Relaxed structures: CoPt2NiAl4

Biaxial strain was applied to CoPt2NiAl4 in the (001) plane. Positive strain is tensile. The atoms and the rest of the lattice relaxed, so that the only stress is the imposed one.

CoPt2NiAl4 (I4mm), -2% biaxial strain in the (001) plane, spin-polarized, relaxed in PBEsol (VASP):
{"group": "I4mm", "cell": {"a": 3.951, "c": 13.276}, "sites": [["Al", "4b", 0, 0.5, 0.1264], ["Al", "4b", 0, 0.5, 0.374], ["Co", "2a", 0, 0, 0.2566], ["Ni", "2a", 0, 0, 0.489], ["Pt", "2a", 0, 0, 0.007], ["Pt", "2a", 0, 0, 0.7464]]}

CoPt2NiAl4 (I4mm), -1% biaxial strain in the (001) plane, spin-polarized, relaxed in PBEsol (VASP):
{"group": "I4mm", "cell": {"a": 3.991, "c": 13.049}, "sites": [["Al", "4b", 0, 0.5, 0.1264], ["Al", "4b", 0, 0.5, 0.3742], ["Co", "2a", 0, 0, 0.2568], ["Ni", "2a", 0, 0, 0.4877], ["Pt", "2a", 0, 0, 0.0078], ["Pt", "2a", 0, 0, 0.7464]]}

CoPt2NiAl4 (I4mm), +1% biaxial strain in the (001) plane, spin-polarized, relaxed in PBEsol (VASP):
{"group": "I4mm", "cell": {"a": 4.072, "c": 12.653}, "sites": [["Al", "4b", 0, 0.5, 0.1267], ["Al", "4b", 0, 0.5, 0.3745], ["Co", "2a", 0, 0, 0.2544], ["Ni", "2a", 0, 0, 0.4872], ["Pt", "2a", 0, 0, 0.0088], ["Pt", "2a", 0, 0, 0.7473]]}

CoPt2NiAl4 (I4mm), +2% biaxial strain in the (001) plane, spin-polarized, relaxed in PBEsol (VASP):
{"group": "I4mm", "cell": {"a": 4.112, "c": 12.427}, "sites": [["Al", "4b", 0, 0.5, 0.1265], ["Al", "4b", 0, 0.5, 0.3746], ["Co", "2a", 0, 0, 0.2538], ["Ni", "2a", 0, 0, 0.488], ["Pt", "2a", 0, 0, 0.0084], ["Pt", "2a", 0, 0, 0.7475]]}

CoPt2NiAl4 (I4mm), +2% biaxial strain in the (001) plane, other dimensions held, spin-polarized, relaxed in PBEsol (VASP):
{"group": "I4mm", "cell": {"a": 4.112, "c": 12.85}, "sites": [["Al", "4b", 0, 0.5, 0.127], ["Al", "4b", 0, 0.5, 0.3743], ["Co", "2a", 0, 0, 0.2554], ["Ni", "2a", 0, 0, 0.4848], ["Pt", "2a", 0, 0, 0.0103], ["Pt", "2a", 0, 0, 0.7468]]}
